ScCr2C2 (Fddd)

The starting structure is that of SmOs2B2 (Fddd), with Os replaced by Cr, B replaced by C, and Sm replaced by Sc.

VASP relaxed the atoms and the lattice in PBE, with PBE PAW potentials (C, Sc_sv, Cr_pv), a 520 eV cutoff, Gaussian smearing of 0.1 eV and 6×6×6 k-points along the computed cell's own vectors. The spins are collinear and spin–orbit coupling is left out, so no moment has an orbital part. An atom's moment is the part within a sphere round it, so the atoms' moments needn't add up to the cell's.

Computing times, on virtual CPUs of a shared server
Method | k-points | Work | Runs | Total CPU time
PBE (VASP) | 6×6×6 | 1 cell of 10 atoms, relaxed | 5 | 3 h
A total includes any relaxation, mostly from another method's geometry, and further runs for band edges, spin states, other properties or references, whose cells and meshes can differ.

The PBE formation energy is against the pure elements, each relaxed by the same method, and has no fitted corrections. In a test on known compounds, such values lay typically 0.05 eV per atom from measured enthalpies, and over 0.18 in one case of ten. It doesn't show whether the crystal is stable against other compounds.

The crystal is orthorhombic, Fddd (No. 70, origin choice 1), with a = 6.493 Å, b = 8.169 Å, c = 8.420 Å. These and the sites are of the conventional cell, and the computed one has 10 atoms.

Element | Site | Position | Spin moment in PBE (μB)
C | 16f | 0, 0.2865, 0 | 0.00
Sc | 8a | 0, 0, 0 | 0.00
Cr | 16g | 0, 0, 0.3642 | 0.00

Property | Method and value
Net spin moment of the 10-atom cell | PBE gives 0.00 μB
Formation energy | PBE gives −0.257 eV/atom
Volume | PBE gives 11.17 Å³ per atom

In PBE the state given has no atom with a moment of 0.1 μB or more, and no gap or one of under 0.1 eV. Its spins started with sizes of 3 μB on Cr. The crystal was first relaxed from a start with parallel spins, and two other patterns of signs were then tried at that geometry. Both ended with much the same moments as the first. An order that wasn't tried may lie lower. The relaxation kept the symmetry of the atoms and their starting spins. Any distortions of under 0.02 Å were then averaged out.